Hexagonal CaPtSi2 from first principles

CaPtSi2 was built from CaNiSi2 (P63/mmc) by replacing Ni by Pt.

We optimised the atoms and lattice with plane-wave r2SCAN, keeping the symmetry. For comparison we relaxed it with PBEsol and the machine-learned potential MACE-MPA-0.

Computing times, on virtual CPUs of a shared AMD EPYC server
Method | k-points | One run
r2SCAN | 11×11×4 | 38 s on 1 CPU
PBEsol | 11×11×4 | 33 s on 1 CPU
r2SCAN+rVV10 | 11×11×4 | 25 s on 1 CPU
HSE06 | 9×9×3 | 33 s on 4 CPUs
MACE-MPA-0 | n/a | under 1 s on 1 CPU
One run is the wall time to compute the 8-atom cell from scratch, at fixed geometry with those k-points, plus any analysis of its bands, orbitals and charges, which differs between methods.

The resistivity is only the part that phonons cause in a perfect, ordered crystal, by the Boltzmann equation with harmonic phonons and no thermal expansion. In tests, half of 74 compounds measured 1.1 to 2 times r2SCAN's value, or 1.2 to 2.1 times PBEsol's, in part from their defects. A quarter measured more, carbides often several times as much, and a few about a third less than was computed. Spin-orbit coupling is left out, and can matter with Pt: in tests with Ta, W, Re, Ir and Pt, leaving it out put the resistivity 4 to 36% low. The mean over directions is the inverse of the mean conductivity, and is near a polycrystal's value.

data_CaPtSi2
_symmetry_space_group_name_H-M 'P63/mmc'
_symmetry_Int_Tables_number 194
_cell_length_a 4.072
_cell_length_b 4.072
_cell_length_c 10.391
_cell_angle_alpha 90
_cell_angle_beta 90
_cell_angle_gamma 120
loop_
_atom_site_label
_atom_site_fract_x
_atom_site_fract_y
_atom_site_fract_z
Si1 0.6667 0.3333 0.0722
Ca1 0.3333 0.6667 0.25
Pt1 0 0 0

At 0 K, PBEsol finds no imaginary vibration in a supercell of 256 atoms.

Method | Formation energy (eV/atom) | Volume per atom (Å³) | Resistivity from phonons at 300 K (mean over directions), in μΩ cm | Bulk modulus (GPa)
r2SCAN | −0.769 | 18.66 | n/a | n/a
PBEsol | −0.781 | 17.83 | 62.2 | 79
MACE-MPA-0 | −0.705 | 18.61 | n/a | 73

It has no band gap in r2SCAN. It has none in HSE06 either.